Relaxed structures: Sc2O3

Films of Sc2O3 with (100) faces were cut to different thicknesses. Each has the bulk's composition, and bare surfaces. The in-plane lattice was held at the bulk's, and all atoms relaxed.

The (100) surface of Sc2O3 (C2/m), 5.6 Å film, relaxed in r2SCAN:
10
Lattice="3.1522 0 0 0 6.7569 0 0 0 17.9247" pbc="T T F"
O 1.576 6.493 6.822
Sc 0 5.503 7.579
O 0 2.794 7.797
Sc 1.576 1.524 8.024
O 0 0.246 8.97
O 1.576 4.749 8.954
Sc 0 3.472 9.901
O 1.576 2.201 10.127
Sc 1.576 6.249 10.345
O 0 5.26 11.103

The (100) surface of Sc2O3 (C2/m), 11.3 Å film, relaxed in r2SCAN:
20
Lattice="3.1522 0 0 0 6.7569 0 0 0 23.55" pbc="T T F"
O 1.576 6.209 6.827
O 0 2.815 7.692
Sc 0 5.308 7.659
Sc 1.576 1.459 7.85
O 0 0.223 8.811
O 1.576 4.728 9.343
O 1.576 1.99 9.919
Sc 0 3.302 9.973
Sc 1.576 6.646 10.35
O 0 6.472 11.582
O 0 3.519 11.968
Sc 1.576 3.346 13.2
O 1.576 1.244 13.631
Sc 0 6.69 13.577
O 1.576 5.264 14.207
O 0 3.011 14.739
Sc 1.576 1.776 15.7
O 0 0.419 15.858
Sc 0 4.683 15.891
O 1.576 3.782 16.723

The (100) surface of Sc2O3 (C2/m), 16.9 Å film, relaxed in r2SCAN:
30
Lattice="3.1522 0 0 0 6.7569 0 0 0 29.1754" pbc="T T F"
O 1.576 6.194 6.799
Sc 0 5.303 7.626
O 0 2.85 7.669
Sc 1.576 1.5 7.829
O 0 0.25 8.763
O 1.576 4.731 9.342
O 1.576 2.019 9.906
Sc 0 3.331 10.019
Sc 1.576 6.655 10.285
O 0 6.411 11.488
O 0 3.475 12.047
Sc 1.576 3.313 13.281
O 1.576 1.228 13.541
Sc 0 6.665 13.462
O 1.576 5.228 14.15
O 0 3.002 15.025
O 0 0.245 15.634
Sc 1.576 1.565 15.714
Sc 0 4.917 15.895
O 1.576 4.755 17.128
O 1.576 1.819 17.688
Sc 0 1.575 18.891
Sc 1.576 4.899 19.157
O 0 6.211 19.27
O 0 3.499 19.833
O 1.576 1.223 20.413
Sc 0 6.73 21.347
Sc 1.576 2.928 21.549
O 1.576 5.38 21.506
O 0 2.036 22.376

The (100) surface of Sc2O3 (C2/m), 22.5 Å film, relaxed in r2SCAN:
40
Lattice="3.1522 0 0 0 6.7569 0 0 0 34.8007" pbc="T T F"
O 1.576 6.162 6.788
Sc 0 5.271 7.615
O 0 2.82 7.659
Sc 1.576 1.469 7.817
O 0 0.219 8.751
O 1.576 4.702 9.335
O 1.576 1.988 9.893
Sc 0 3.299 10.007
Sc 1.576 6.626 10.274
O 0 6.403 11.482
O 0 3.449 12.034
Sc 1.576 3.298 13.27
O 1.576 1.227 13.547
Sc 0 6.681 13.452
O 1.576 5.224 14.126
O 0 2.986 15.014
O 0 0.251 15.633
Sc 1.576 1.567 15.747
Sc 0 4.91 15.839
O 1.576 4.695 17.047
O 1.576 1.773 17.754
Sc 0 1.558 18.962
Sc 1.576 4.902 19.053
O 0 6.218 19.168
O 0 3.483 19.787
O 1.576 1.245 20.675
O 1.576 5.242 21.254
Sc 0 6.545 21.348
Sc 1.576 3.171 21.53
O 0 3.02 22.767
O 0 0.066 23.319
Sc 1.576 6.6 24.527
Sc 0 3.169 24.793
O 1.576 4.481 24.908
O 1.576 1.767 25.466
O 0 6.25 26.05
Sc 1.576 5 26.983
O 0 3.649 27.142
Sc 0 1.198 27.185
O 1.576 0.307 28.013

The (100) surface of Sc2O3 (C2/m), 22.5 Å film, relaxed in PBEsol:
40
Lattice="3.1371 0 0 0 6.7192 0 0 0 34.8007" pbc="T T F"
O 1.569 6.143 6.838
O 0 2.804 7.704
Sc 0 5.245 7.662
Sc 1.569 1.456 7.859
O 0 0.218 8.795
O 1.569 4.675 9.357
O 1.569 1.974 9.926
Sc 0 3.28 10.032
Sc 1.569 6.584 10.306
O 0 6.353 11.508
O 0 3.429 12.053
Sc 1.569 3.281 13.286
Sc 0 6.641 13.472
O 1.569 1.218 13.563
O 1.569 5.195 14.147
O 0 2.968 15.015
O 0 0.25 15.641
Sc 1.569 1.562 15.752
Sc 0 4.88 15.845
O 1.569 4.662 17.049
O 1.569 1.771 17.752
Sc 0 1.553 18.956
Sc 1.569 4.871 19.049
O 0 6.183 19.16
O 0 3.465 19.786
O 1.569 1.237 20.654
O 1.569 5.215 21.238
Sc 0 6.511 21.329
Sc 1.569 3.152 21.515
O 0 3.003 22.748
O 0 0.079 23.292
Sc 1.569 6.568 24.495
Sc 0 3.153 24.768
O 1.569 4.459 24.875
O 1.569 1.757 25.444
O 0 6.215 26.005
Sc 1.569 4.977 26.942
Sc 0 1.188 27.138
O 0 3.628 27.097
O 1.569 0.29 27.963
